Relaxed structures: RhPt2B

One point defect at a time was put into RhPt2B: Rh vacancy; Pt-on-Rh antisite; Pt vacancy. The perfect cell has 32 atoms. Its lattice was held, and the atoms relaxed.

A neutral Rh vacancy in RhPt2B (Pmmn), 32-atom cell, relaxed in r2SCAN:
{"group": "Amm2", "cell": {"a": 7.782, "b": 11.175, "c": 9.616}, "sites": [["B", "2a", 0, 0, 0.0841], ["B", "2a", 0, 0, 0.5808], ["B", "4d", 0, 0.2493, 0.0806], ["B", "4e", 0.5, 0.1243, 0.6639], ["B", "4e", 0.5, 0.1268, 0.1742], ["Pt", "4c", 0.319, 0, 0.2447], ["Pt", "4c", 0.3198, 0, 0.7609], ["Pt", "8f", 0.1832, 0.1256, 0.4907], ["Pt", "8f", 0.1854, 0.1244, 0.993], ["Pt", "8f", 0.3173, 0.2475, 0.7615], ["Rh", "2b", 0.5, 0, 0.5034], ["Rh", "4d", 0, 0.1239, 0.7436], ["Rh", "4d", 0, 0.1261, 0.2441], ["Rh", "4e", 0.5, 0.2408, 0.0118]]}

A neutral Rh vacancy in RhPt2B (Pmmn), 32-atom cell, relaxed in PBEsol:
{"group": "Amm2", "cell": {"a": 7.751, "b": 11.12, "c": 9.51}, "sites": [["B", "2a", 0, 0, 0.0838], ["B", "2a", 0, 0, 0.5825], ["B", "4d", 0, 0.249, 0.0816], ["B", "4e", 0.5, 0.1242, 0.6638], ["B", "4e", 0.5, 0.1258, 0.1702], ["Pt", "4c", 0.3175, 0, 0.2444], ["Pt", "4c", 0.318, 0, 0.7596], ["Pt", "8f", 0.1849, 0.1255, 0.4926], ["Pt", "8f", 0.1881, 0.1244, 0.9948], ["Pt", "8f", 0.3158, 0.2481, 0.7593], ["Rh", "2b", 0.5, 0, 0.5003], ["Rh", "4d", 0, 0.1243, 0.7473], ["Rh", "4d", 0, 0.1257, 0.2469], ["Rh", "4e", 0.5, 0.2425, 0.0077]]}

A neutral Pt-on-Rh antisite in RhPt2B (Pmmn), 32-atom cell, relaxed in r2SCAN:
{"group": "Amm2", "cell": {"a": 7.782, "b": 11.175, "c": 9.616}, "sites": [["B", "2a", 0, 0, 0.0834], ["B", "2a", 0, 0, 0.582], ["B", "4d", 0, 0.2499, 0.5817], ["B", "4e", 0.5, 0.1249, 0.667], ["B", "4e", 0.5, 0.1266, 0.172], ["Pt", "2b", 0.5, 0, 0.0042], ["Pt", "4c", 0.3166, 0, 0.7565], ["Pt", "4c", 0.3169, 0, 0.2588], ["Pt", "8f", 0.1808, 0.1256, 0.9911], ["Pt", "8f", 0.1825, 0.1247, 0.4915], ["Pt", "8f", 0.3171, 0.2497, 0.7586], ["Rh", "2b", 0.5, 0, 0.506], ["Rh", "4d", 0, 0.125, 0.7429], ["Rh", "4d", 0, 0.1253, 0.2439], ["Rh", "4e", 0.5, 0.2495, 0.007]]}

A neutral Pt-on-Rh antisite in RhPt2B (Pmmn), 32-atom cell, relaxed in PBEsol:
{"group": "Amm2", "cell": {"a": 7.751, "b": 11.12, "c": 9.51}, "sites": [["B", "2a", 0, 0, 0.0842], ["B", "2a", 0, 0, 0.5828], ["B", "4d", 0, 0.2498, 0.5827], ["B", "4e", 0.5, 0.1249, 0.6662], ["B", "4e", 0.5, 0.1265, 0.171], ["Pt", "2b", 0.5, 0, 0.001], ["Pt", "4c", 0.3146, 0, 0.7547], ["Pt", "4c", 0.3148, 0, 0.257], ["Pt", "8f", 0.1827, 0.1257, 0.9929], ["Pt", "8f", 0.1845, 0.1247, 0.4932], ["Pt", "8f", 0.3151, 0.2498, 0.7569], ["Rh", "2b", 0.5, 0, 0.5027], ["Rh", "4d", 0, 0.125, 0.7461], ["Rh", "4d", 0, 0.1253, 0.2472], ["Rh", "4e", 0.5, 0.2495, 0.0037]]}

A neutral Pt vacancy in RhPt2B (Pmmn), 32-atom cell, relaxed in r2SCAN:
31
Lattice="-5.5876 0 -4.808 5.5876 0 -4.808 0 -7.7818 0" pbc="T T T"
Pt -0.01 -6.352 -8.289
Pt 0.006 -1.419 -8.328
Pt -1.222 -5.288 -6.075
Pt 4.016 -5.288 -6.075
Pt 1.397 -2.586 -6.129
Pt -1.405 -2.482 -6.09
Rh 0.002 -0.002 -5.96
Rh 2.791 -0.002 -5.96
Rh -2.801 -7.761 -5.942
B -2.785 -3.927 -5.24
B 0.036 -3.922 -5.202
B 2.757 -3.922 -5.202
B -4.191 -7.755 -4.369
B -1.396 -7.766 -4.408
B 4.19 -7.766 -4.408
B 1.397 -7.732 -4.425
Rh -4.191 -3.937 -3.669
Rh -1.41 -3.892 -3.665
Rh 1.397 -3.898 -3.689
Rh 4.204 -3.892 -3.665
Pt -2.783 -6.352 -3.481
Pt 0 -6.332 -3.54
Pt 2.794 -6.332 -3.54
Pt -2.8 -1.419 -3.52
Pt 0.002 -1.4 -3.531
Pt 2.792 -1.4 -3.531
Pt 1.397 -5.296 -1.3
Pt -1.388 -2.482 -1.282
Pt 1.397 -2.459 -1.274
Rh 0.007 -7.761 -1.134
B -0.009 -3.927 -0.432

A neutral Pt vacancy in RhPt2B (Pmmn), 32-atom cell, relaxed in PBEsol:
31
Lattice="-5.5599 0 -4.7552 5.5599 0 -4.7552 0 -7.7505 0" pbc="T T T"
Pt 0.005 -1.428 -8.253
Pt -0.009 -6.31 -8.216
Pt -1.244 -5.283 -5.996
Pt 4.024 -5.283 -5.996
Pt -1.391 -2.456 -6.004
Pt 1.39 -2.541 -6.033
Rh -2.784 -7.731 -5.907
Rh 0.006 0 -5.925
Rh 2.774 0 -5.925
B -2.775 -3.902 -5.167
B 0.043 -3.924 -5.146
B 2.737 -3.924 -5.146
B -1.387 -7.734 -4.369
B 1.39 -7.706 -4.381
B 4.166 -7.734 -4.369
B -4.17 -7.723 -4.331
Rh -4.17 -3.919 -3.59
Rh -1.397 -3.874 -3.597
Rh 1.39 -3.886 -3.618
Rh 4.177 -3.874 -3.597
Pt -2.771 -6.31 -3.461
Pt 0 -6.294 -3.516
Pt 2.78 -6.294 -3.516
Pt -2.785 -1.428 -3.497
Pt 0.002 -1.412 -3.507
Pt 2.778 -1.412 -3.507
Pt 1.39 -5.295 -1.265
Rh 0.004 -7.731 -1.152
Pt -1.388 -2.456 -1.249
Pt 1.39 -2.436 -1.245
B -0.005 -3.902 -0.411
